Relaxed structures: LiGaO2

The crystal structure of LiGaO2 was changed from R-3m to P4/mmm or Pna21. The composition was held, and the atoms and the lattice relaxed within each structure's symmetry.

LiGaO2 (P4/mmm), relaxed in LDA (Quantum ESPRESSO):
{"group": "P4/mmm", "cell": {"a": 2.911, "c": 3.769}, "sites": [["Ga", "1b", 0, 0, 0.5], ["Li", "1c", 0.5, 0.5, 0], ["O", "1a", 0, 0, 0], ["O", "1d", 0.5, 0.5, 0.5]]}

LiGaO2 (Pna21), relaxed in LDA (Quantum ESPRESSO):
{"group": "Pna2_1", "cell": {"a": 5.325, "b": 6.249, "c": 4.93}, "sites": [["Ga", "4a", 0.0845, 0.1261, 0.004], ["Li", "4a", 0.0819, 0.6244, 0.0003], ["O", "4a", 0.0719, 0.115, 0.3766], ["O", "4a", 0.0886, 0.6354, 0.3923]]}
